Cs2HfCl4Br2 (C2/m)

The starting structure is a calculated one from the Alexandria database (agm004565503).

How was it computed?
HSE06: hybrid DFT (our DFT code), gave the structure
r2SCAN: meta-GGA DFT (our DFT code), relaxed for itself
PET-MAD-S 1.6: machine-learned potential, relaxed for itself

Computing times, on virtual CPUs of a shared Intel Xeon server
Method | k-points | One run
HSE06 (our DFT code) | 4×4×4 | 2.2 min on 2 CPUs
HSE06 (VASP) | 3×3×3 | not given
r2SCAN (our DFT code) | 4×4×4 | 1.9 min on 1 CPU
revTPSS (VASP) | 4×4×4 | not given
OFR2 (VASP) | 4×4×4 | not given
TM (VASP) | 4×4×4 | not given
PET-MAD-S 1.6 | n/a | under 1 s on 1 CPU
One run is the wall time to compute the 9-atom cell from scratch, at fixed geometry with those k-points, plus any analysis of its bands, orbitals and charges, which differs between methods. Semilocal runs correct the energies, forces and stresses of HSE06 (VASP) for a coarse k-mesh, and a single run's time leaves them out.

The formation energy's elemental references include the Br2 molecule.

Where are the atoms?
The crystal is monoclinic (C2/m). Its primitive cell in POSCAR format:
Cs2HfCl4Br2
1.0
6.5351 -3.7698 0.0365
6.5351 3.7698 0.0365
-0.159 0 6.4155
Cl Br Cs Hf
4 2 2 1
Direct
0.8432 0.3077 0.784
0.1568 0.6923 0.216
0.6923 0.1568 0.216
0.3077 0.8432 0.784
0.1672 0.1672 0.2354
0.8328 0.8328 0.7646
0.3343 0.3343 0.7536
0.6657 0.6657 0.2464
0 0 0

What does the calculation predict?
Property | HSE06 | r2SCAN | PET-MAD-S 1.6
Band gap (eV) | 5.04 | 4.16 | n/a
Formation energy (eV/atom) | −2.074 | −2.230 | −2.239
Volume per atom (Å³) | 35.13 | 33.07 | 32.63
Bulk modulus (GPa) | n/a | n/a | 13
Shear modulus (GPa) | n/a | n/a | 7
Debye temperature from elasticity (K) | n/a | n/a | 135

In HSE06 the gap is nearly direct.

What is known of its stability?
At 0 K, PBEsol in our DFT code finds no imaginary vibration at the zone centre.